GdDyV2O8 (I-4m2)

GdDyV2O8 was built from GdVO4 (I41/amd) by replacing 50% of the Gd by Dy in an ordered pattern.

How was it computed?
PBEsol: plane-wave DFT (our DFT code), gave the structure
PBE0: hybrid DFT (our DFT code), at the PBEsol geometry
SevenNet-l3i5: machine-learned potential, relaxed for itself

Computing times, on virtual CPUs of a shared AMD EPYC server
Method | k-points | One run
PBEsol (our DFT code) | 5×5×5 | 96 s on 2 CPUs
r2SCAN (our DFT code) | 5×5×5 | 2.3 min on 1 CPU
PBE0 (our DFT code) | 3×3×3 | 3 min on 2 CPUs
HSE06 (VASP) | 3×3×3 | not given
SevenNet-l3i5 | n/a | under 1 s on 1 CPU
One run is the wall time to compute the 12-atom cell from scratch, at fixed geometry with those k-points, plus any analysis of its bands, orbitals and charges, which differs between methods.

PBEsol: Without U the 4f levels lie too near the Fermi level. PBE0: An open 4f shell can settle in one of several states, which need not be the lowest. PBE0 is a global hybrid on PBE. PBE0 typically makes a semiconductor's gap 0.5 eV too wide. The spins were started parallel, and another order may lie lower. A review of the runs doubts the band gap from HSE06 (VASP), as the run may have ended in a false, metastable or unconverged electronic or spin state.

Where are the atoms?
{"space_group": "I-4m2 (No. 119)", "abc_angstrom": [7.147, 7.147, 6.278], "angles": [90, 90, 90], "sites": [["O", "8i", 0, 0.1851, 0.3276], ["O", "8i", 0.3166, 0, 0.076], ["V", "2b", 0, 0, 0.5], ["V", "2d", 0.5, 0, 0.25], ["Dy", "2c", 0, 0.5, 0.25], ["Gd", "2a", 0, 0, 0]]}

What does the calculation predict?
Method | Band gap (eV) | Formation energy (eV/atom) | Spin moment per atom (μB) | Volume per atom (Å³)
PBEsol | 0.00 | −3.032 | 1.00 | 13.36
PBE0 | 4.97 | n/a | 1.00 | n/a
SevenNet-l3i5 | n/a | n/a | n/a | 14.01

It has no band gap in PBEsol. With 7×7×7 k-points in place of 5×5×5, PBEsol gives a band gap of 0.11 eV. The hybrid HSE06 in our DFT code has no result, as its electronic state failed the program's own checks.

What is known of its stability?
At 0 K, SevenNet-l3i5 finds no imaginary vibration at the zone centre.